Relaxed structures: MoSSe

The S and Se atoms of MoSSe were arranged in different patterns on the sites that they share. All patterns used one cell of 12 atoms with 8 of these sites, and the atoms and the lattice relaxed.

MoSSe (P-6m2), P-6m2 order with 30% unlike pairs, relaxed in PBE+D3(BJ) (VASP):
{"group": "P-6m2", "cell": {"a": 3.21, "c": 12.399}, "sites": [["Mo", "1a", 0, 0, 0], ["Mo", "1f", "2/3", "1/3", 0.5], ["S", "2g", 0, 0, 0.3754], ["Se", "2i", "2/3", "1/3", 0.1371]]}

MoSSe (P-6m2), P-6m2 order with 5% unlike pairs, relaxed in PBE+D3(BJ) (VASP):
{"group": "P-6m2", "cell": {"a": 3.211, "c": 24.823}, "sites": [["Mo", "1a", 0, 0, 0], ["Mo", "1b", 0, 0, 0.5], ["Mo", "2i", "2/3", "1/3", 0.2408], ["S", "2g", 0, 0, 0.1792], ["S", "2i", "2/3", "1/3", 0.0622], ["Se", "2g", 0, 0, 0.3098], ["Se", "2i", "2/3", "1/3", 0.4315]]}
